Relaxed structures: Hf8PtAu15Al8

A second Pt atom was put on Au sites at different distances from the first, in Pt-doped HfAu2Al. All runs used one cell of 32 atoms, in which the atoms and the lattice relaxed.

Hf8PtAu15Al8 (F-43m), relaxed in r2SCAN:
{"group": "F-43m", "cell": {"a": 13.126}, "sites": [["Al", "16e", 0.1227, 0.1227, 0.8773], ["Al", "16e", 0.1258, 0.1258, 0.3742], ["Au", "4b", 0, 0, 0.5], ["Au", "4c", 0.25, 0.25, 0.25], ["Au", "4d", 0.25, 0.25, 0.75], ["Au", "24f", 0, 0, 0.2546], ["Au", "24g", 0.0026, 0.25, 0.25], ["Hf", "16e", 0.1221, 0.1221, 0.1221], ["Hf", "16e", 0.1264, 0.1264, 0.6264], ["Pt", "4a", 0, 0, 0]]}

Hf8PtAu15Al8 (F-43m), relaxed in PBEsol:
{"group": "F-43m", "cell": {"a": 13.062}, "sites": [["Al", "16e", 0.1228, 0.1228, 0.8772], ["Al", "16e", 0.1257, 0.1257, 0.3743], ["Au", "4b", 0, 0, 0.5], ["Au", "4c", 0.25, 0.25, 0.25], ["Au", "4d", 0.25, 0.25, 0.75], ["Au", "24f", 0, 0, 0.254], ["Au", "24g", 0.0024, 0.25, 0.25], ["Hf", "16e", 0.1223, 0.1223, 0.1223], ["Hf", "16e", 0.1263, 0.1263, 0.6263], ["Pt", "4a", 0, 0, 0]]}

Hf4PtAu7Al4 (Imm2), close pair, relaxed in r2SCAN:
{"group": "Imm2", "cell": {"a": 9.163, "b": 9.238, "c": 13.308}, "sites": [["Al", "4c", 0.2497, 0.5, 0.9963], ["Al", "4c", 0.2497, 0.5, 0.5037], ["Al", "4d", 0, 0.2429, 0.25], ["Al", "4d", 0, 0.2502, 0.75], ["Au", "2a", 0, 0, 0.6216], ["Au", "2a", 0, 0, 0.8785], ["Au", "2b", 0, 0.5, 0.1283], ["Au", "2b", 0, 0.5, 0.3718], ["Au", "2b", 0, 0.5, 0.6346], ["Au", "2b", 0, 0.5, 0.8654], ["Au", "8e", 0.2436, 0.2485, 0.8739], ["Au", "8e", 0.2436, 0.2485, 0.6261], ["Hf", "4c", 0.2297, 0, 0.25], ["Hf", "4c", 0.2492, 0, 0.75], ["Hf", "4d", 0, 0.2524, 0.4968], ["Hf", "4d", 0, 0.2524, 0.0032], ["Pt", "2a", 0, 0, 0.1094], ["Pt", "2a", 0, 0, 0.3906]]}

Hf4PtAu7Al4 (Imm2), close pair, relaxed in PBEsol:
{"group": "Imm2", "cell": {"a": 9.118, "b": 9.188, "c": 13.248}, "sites": [["Al", "4c", 0.249, 0.5, 0.9966], ["Al", "4c", 0.249, 0.5, 0.5034], ["Al", "4d", 0, 0.2423, 0.25], ["Al", "4d", 0, 0.2495, 0.75], ["Au", "2a", 0, 0, 0.6201], ["Au", "2a", 0, 0, 0.8798], ["Au", "2b", 0, 0.5, 0.1295], ["Au", "2b", 0, 0.5, 0.3705], ["Au", "2b", 0, 0.5, 0.635], ["Au", "2b", 0, 0.5, 0.865], ["Au", "8e", 0.2446, 0.2489, 0.6261], ["Au", "8e", 0.2446, 0.2489, 0.8739], ["Hf", "4c", 0.23, 0, 0.25], ["Hf", "4c", 0.2477, 0, 0.75], ["Hf", "4d", 0, 0.2532, 0.0029], ["Hf", "4d", 0, 0.2532, 0.4971], ["Pt", "2a", 0, 0, 0.1097], ["Pt", "2a", 0, 0, 0.3904]]}

Hf4PtAu7Al4 (Imm2), middle pair, relaxed in r2SCAN:
{"group": "Imm2", "cell": {"a": 9.245, "b": 9.254, "c": 13.174}, "sites": [["Al", "4c", 0.242, 0, 0.5016], ["Al", "4c", 0.2436, 0.5, 0.5017], ["Al", "4d", 0, 0.2503, 0.7454], ["Al", "4d", 0, 0.251, 0.2522], ["Au", "2a", 0, 0, 0.1281], ["Au", "2a", 0, 0, 0.3645], ["Au", "2a", 0, 0, 0.8781], ["Au", "2b", 0, 0.5, 0.1246], ["Au", "2b", 0, 0.5, 0.3687], ["Au", "2b", 0, 0.5, 0.882], ["Au", "8e", 0.2379, 0.25, 0.1271], ["Au", "8e", 0.2442, 0.2495, 0.3766], ["Hf", "4c", 0.2377, 0.5, 0.7481], ["Hf", "4c", 0.2411, 0, 0.7485], ["Hf", "4d", 0, 0.2484, 0.9967], ["Hf", "4d", 0, 0.2485, 0.5057], ["Pt", "2a", 0, 0, 0.6219], ["Pt", "2b", 0, 0.5, 0.6174]]}

Hf4PtAu7Al4 (Imm2), middle pair, relaxed in PBEsol:
{"group": "Imm2", "cell": {"a": 9.202, "b": 9.214, "c": 13.091}, "sites": [["Al", "4c", 0.2424, 0, 0.0015], ["Al", "4c", 0.2442, 0.5, 0.0015], ["Al", "4d", 0, 0.2504, 0.2457], ["Al", "4d", 0, 0.251, 0.7519], ["Au", "2a", 0, 0, 0.3784], ["Au", "2a", 0, 0, 0.629], ["Au", "2a", 0, 0, 0.8663], ["Au", "2b", 0, 0.5, 0.3822], ["Au", "2b", 0, 0.5, 0.6256], ["Au", "2b", 0, 0.5, 0.8706], ["Au", "8e", 0.2396, 0.25, 0.6261], ["Au", "8e", 0.2447, 0.2496, 0.8756], ["Hf", "4c", 0.2383, 0.5, 0.2482], ["Hf", "4c", 0.2417, 0, 0.2485], ["Hf", "4d", 0, 0.2485, 0.0054], ["Hf", "4d", 0, 0.2485, 0.4971], ["Pt", "2a", 0, 0, 0.123], ["Pt", "2b", 0, 0.5, 0.1185]]}

Hf4PtAu7Al4 (F-43m), far pair, relaxed in r2SCAN:
{"group": "F-43m", "cell": {"a": 13.109}, "sites": [["Al", "16e", 0.1215, 0.1215, 0.8785], ["Al", "16e", 0.1285, 0.1285, 0.3715], ["Au", "4b", 0, 0, 0.5], ["Au", "4d", 0.25, 0.25, 0.75], ["Au", "24f", 0, 0, 0.2525], ["Au", "24g", 0.0027, 0.25, 0.75], ["Hf", "16e", 0.125, 0.125, 0.625], ["Hf", "16e", 0.125, 0.125, 0.125], ["Pt", "4a", 0, 0, 0], ["Pt", "4c", 0.25, 0.25, 0.25]]}

Hf4PtAu7Al4 (F-43m), far pair, relaxed in PBEsol:
{"group": "F-43m", "cell": {"a": 13.045}, "sites": [["Al", "16e", 0.1218, 0.1218, 0.8782], ["Al", "16e", 0.1282, 0.1282, 0.3718], ["Au", "4b", 0, 0, 0.5], ["Au", "4d", 0.25, 0.25, 0.75], ["Au", "24f", 0, 0, 0.2521], ["Au", "24g", 0.002, 0.25, 0.75], ["Hf", "16e", 0.125, 0.125, 0.125], ["Hf", "16e", 0.125, 0.125, 0.625], ["Pt", "4a", 0, 0, 0], ["Pt", "4c", 0.25, 0.25, 0.25]]}
